Relaxed structures: YS

Films of YS with (001) faces were cut to different thicknesses. Each has the bulk's composition, and bare surfaces. The in-plane lattice was held at the bulk's, and all atoms relaxed.

The (001) surface of YS (Fm-3m), 8.2 Å film, relaxed in r2SCAN (our DFT code):
6
Lattice="3.9072 0 0 0 3.9072 0 0 0 18.4595" pbc="T T F"
S 0 0 6.29
Y 1.954 1.954 6.657
Y 0 0 9.23
S 1.954 1.954 9.23
Y 1.954 1.954 11.802
S 0 0 12.169

The (001) surface of YS (Fm-3m), 8.2 Å film, relaxed in PBEsol (Quantum ESPRESSO):
6
Lattice="3.858 0 0 0 3.858 0 0 0 18.4595" pbc="T T F"
S 0 0 6.33
Y 1.929 1.929 6.679
Y 0 0 9.23
S 1.929 1.929 9.23
Y 1.929 1.929 11.781
S 0 0 12.129

The (001) surface of YS (Fm-3m), 8.2 Å film, relaxed in LDA (our DFT code):
6
Lattice="3.8303 0 0 0 3.8303 0 0 0 18.4595" pbc="T T F"
S 0 0 6.368
Y 1.915 1.915 6.691
Y 0 0 9.23
S 1.915 1.915 9.23
Y 1.915 1.915 11.768
S 0 0 12.091

The (001) surface of YS (Fm-3m), 10.9 Å film, relaxed in LDA (our DFT code):
8
Lattice="3.8303 0 0 0 3.8303 0 0 0 21.1893" pbc="T T F"
S 0 0 6.387
Y 1.915 1.915 6.693
Y 0 0 9.189
S 1.915 1.915 9.292
S 0 0 11.897
Y 1.915 1.915 12
Y 0 0 14.496
S 1.915 1.915 14.802

The (001) surface of YS (Fm-3m), 13.6 Å film, relaxed in r2SCAN (our DFT code):
10
Lattice="3.9072 0 0 0 3.9072 0 0 0 23.919" pbc="T T F"
S 0 0 6.221
Y 1.954 1.954 6.613
Y 0 0 9.085
S 1.954 1.954 9.258
S 0 0 11.96
Y 1.954 1.954 11.96
S 1.954 1.954 14.661
Y 0 0 14.834
Y 1.954 1.954 17.306
S 0 0 17.698

The (001) surface of YS (Fm-3m), 13.6 Å film, relaxed in PBEsol (Quantum ESPRESSO):
10
Lattice="3.858 0 0 0 3.858 0 0 0 23.919" pbc="T T F"
S 0 0 6.308
Y 1.929 1.929 6.676
Y 0 0 9.148
S 1.929 1.929 9.285
S 0 0 11.96
Y 1.929 1.929 11.96
S 1.929 1.929 14.634
Y 0 0 14.771
Y 1.929 1.929 17.243
S 0 0 17.611

The (001) surface of YS (Fm-3m), 13.6 Å film, relaxed in LDA (our DFT code):
10
Lattice="3.8303 0 0 0 3.8303 0 0 0 23.919" pbc="T T F"
S 0 0 6.369
Y 1.915 1.915 6.711
Y 0 0 9.182
S 1.915 1.915 9.302
S 0 0 11.96
Y 1.915 1.915 11.96
S 1.915 1.915 14.617
Y 0 0 14.737
Y 1.915 1.915 17.208
S 0 0 17.55

The (001) surface of YS (Fm-3m), 16.4 Å film, relaxed in LDA (our DFT code):
12
Lattice="3.8303 0 0 0 3.8303 0 0 0 26.6488" pbc="T T F"
S 0 0 6.407
Y 1.915 1.915 6.739
Y 0 0 9.254
S 1.915 1.915 9.3
Y 1.915 1.915 11.932
S 0 0 11.995
Y 0 0 14.717
S 1.915 1.915 14.654
S 0 0 17.349
Y 1.915 1.915 17.394
Y 0 0 19.91
S 1.915 1.915 20.242
